Relaxed structures: V4WRu

The outermost plane of Ru on both faces of a (110) film of V4WRu was replaced by Fe, Rh or Os. The film has 24 atoms in its cell. They relaxed, at the in-plane lattice that an earlier step gave it.

A (110) film of V4WRu, about 8 Å thick, relaxed in PBEsol:
24
Lattice="9.0163 0 0 0 4.2162 0 0 0 19.3244" pbc="T T F"
V 1.527 0 6.546
V 7.489 0 6.546
W 0 2.108 6.485
V 3.021 2.108 6.566
V 5.995 2.108 6.566
Ru 4.508 0 6.686
W 0 0 8.591
V 2.994 0 8.604
V 6.022 0 8.604
V 1.531 2.108 8.585
Ru 4.508 2.108 8.638
V 7.485 2.108 8.585
V 1.531 0 10.739
Ru 4.508 0 10.686
V 7.485 0 10.739
W 0 2.108 10.734
V 2.994 2.108 10.721
V 6.022 2.108 10.721
Ru 4.508 2.108 12.638
W 0 0 12.84
V 3.021 0 12.758
V 5.995 0 12.758
V 1.527 2.108 12.779
V 7.489 2.108 12.779

A (110) film of V4WRu, about 8 Å thick, relaxed in r2SCAN:
24
Lattice="9.0163 0 0 0 4.2162 0 0 0 19.3244" pbc="T T F"
W 0 2.108 6.441
V 1.525 0 6.505
V 7.492 0 6.505
V 3.027 2.108 6.523
V 5.989 2.108 6.523
Ru 4.508 0 6.647
W 0 0 8.575
V 2.998 0 8.592
V 6.018 0 8.592
V 1.531 2.108 8.574
Ru 4.508 2.108 8.627
V 7.486 2.108 8.574
Ru 4.508 0 10.697
W 0 2.108 10.749
V 2.998 2.108 10.732
V 6.018 2.108 10.732
V 1.531 0 10.751
V 7.486 0 10.751
Ru 4.508 2.108 12.678
V 3.027 0 12.801
V 5.989 0 12.801
V 1.525 2.108 12.819
V 7.492 2.108 12.819
W 0 0 12.883

A (110) film of V4WRu, about 8 Å thick, with Fe for the outermost Ru, relaxed in PBEsol:
24
Lattice="9.0163 0 0 0 4.2162 0 0 0 19.353" pbc="T T F"
W 0 2.108 6.507
V 1.546 0 6.578
V 7.47 0 6.578
V 3.077 2.108 6.607
V 5.939 2.108 6.607
Fe 4.508 0 6.842
W 0 0 8.603
V 3.011 0 8.604
V 6.005 0 8.604
V 1.534 2.108 8.594
V 7.483 2.108 8.594
Ru 4.508 2.108 8.66
Ru 4.508 0 10.693
W 0 2.108 10.75
V 3.011 2.108 10.749
V 6.005 2.108 10.749
V 1.534 0 10.759
V 7.483 0 10.759
Fe 4.508 2.108 12.511
V 3.077 0 12.746
V 5.939 0 12.746
W 0 0 12.846
V 1.546 2.108 12.775
V 7.47 2.108 12.775

A (110) film of V4WRu, about 8 Å thick, with Fe for the outermost Ru, relaxed in r2SCAN:
24
Lattice="9.0163 0 0 0 4.2162 0 0 0 19.353" pbc="T T F"
V 1.544 0 6.537
V 7.472 0 6.537
W 0 2.108 6.465
V 3.09 2.108 6.565
V 5.926 2.108 6.565
Fe 4.508 0 6.812
W 0 0 8.588
V 3.013 0 8.595
V 6.004 0 8.595
V 1.533 2.108 8.583
Ru 4.508 2.108 8.649
V 7.484 2.108 8.583
Ru 4.508 0 10.704
V 1.533 0 10.77
V 7.484 0 10.77
W 0 2.108 10.765
V 3.013 2.108 10.758
V 6.004 2.108 10.758
Fe 4.508 2.108 12.541
V 3.09 0 12.788
V 5.926 0 12.788
V 1.544 2.108 12.816
V 7.472 2.108 12.816
W 0 0 12.888

A (110) film of V4WRu, about 8 Å thick, with Rh for the outermost Ru, spin-polarized, relaxed in PBEsol:
24
Lattice="9.0163 0 0 0 4.2162 0 0 0 19.353" pbc="T T F"
W 0 2.108 6.497
V 1.53 0 6.562
V 7.486 0 6.562
V 2.992 2.108 6.588
V 6.025 2.108 6.588
Rh 4.508 0 6.675
W 0 0 8.605
V 2.984 0 8.619
V 6.033 0 8.619
V 1.53 2.108 8.597
V 7.486 2.108 8.597
Ru 4.508 2.108 8.66
Ru 4.508 0 10.693
W 0 2.108 10.748
V 2.984 2.108 10.734
V 6.033 2.108 10.734
V 1.53 0 10.756
V 7.486 0 10.756
Rh 4.508 2.108 12.678
V 2.992 0 12.765
V 6.025 0 12.765
V 1.53 2.108 12.791
V 7.486 2.108 12.791
W 0 0 12.856

A (110) film of V4WRu, about 8 Å thick, with Rh for the outermost Ru, spin-polarized, relaxed in r2SCAN (doubtful):
24
Lattice="9.0163 0 0 0 4.2162 0 0 0 19.353" pbc="T T F"
V 1.515 0 6.52
V 7.501 0 6.52
W 0 2.108 6.456
V 2.999 2.108 6.529
V 6.017 2.108 6.529
Rh 4.508 0 6.627
W 0 0 8.588
V 2.986 0 8.601
V 6.03 0 8.601
V 1.528 2.108 8.588
V 7.488 2.108 8.588
Ru 4.508 2.108 8.66
Ru 4.508 0 10.693
V 1.528 0 10.765
V 7.488 0 10.765
W 0 2.108 10.765
V 2.986 2.108 10.752
V 6.03 2.108 10.752
Rh 4.508 2.108 12.726
V 2.999 0 12.824
V 6.017 0 12.824
V 1.515 2.108 12.833
V 7.501 2.108 12.833
W 0 0 12.897

A (110) film of V4WRu, about 8 Å thick, with Os for the outermost Ru, relaxed in PBEsol:
24
Lattice="9.0163 0 0 0 4.2162 0 0 0 19.353" pbc="T T F"
W 0 2.108 6.493
V 3.045 2.108 6.547
V 5.971 2.108 6.547
V 1.532 0 6.557
V 7.484 0 6.557
Os 4.508 0 6.698
W 0 0 8.603
V 2.988 0 8.622
V 6.029 0 8.622
V 1.529 2.108 8.597
V 7.488 2.108 8.597
Ru 4.508 2.108 8.655
Ru 4.508 0 10.698
W 0 2.108 10.75
V 2.988 2.108 10.731
V 6.029 2.108 10.731
V 1.529 0 10.756
V 7.488 0 10.756
Os 4.508 2.108 12.655
V 3.045 0 12.806
V 5.971 0 12.806
V 1.532 2.108 12.796
V 7.484 2.108 12.796
W 0 0 12.86

A (110) film of V4WRu, about 8 Å thick, with Os for the outermost Ru, relaxed in r2SCAN:
24
Lattice="9.0163 0 0 0 4.2162 0 0 0 19.353" pbc="T T F"
V 1.528 0 6.517
V 7.489 0 6.517
W 0 2.108 6.45
V 3.049 2.108 6.505
V 5.967 2.108 6.505
Os 4.508 0 6.665
W 0 0 8.588
V 2.992 0 8.611
V 6.024 0 8.611
V 1.528 2.108 8.586
Ru 4.508 2.108 8.643
V 7.488 2.108 8.586
Ru 4.508 0 10.71
V 2.992 2.108 10.742
V 6.024 2.108 10.742
V 1.528 0 10.767
V 7.488 0 10.767
W 0 2.108 10.765
Os 4.508 2.108 12.688
V 3.049 0 12.848
V 5.967 0 12.848
V 1.528 2.108 12.836
V 7.489 2.108 12.836
W 0 0 12.903
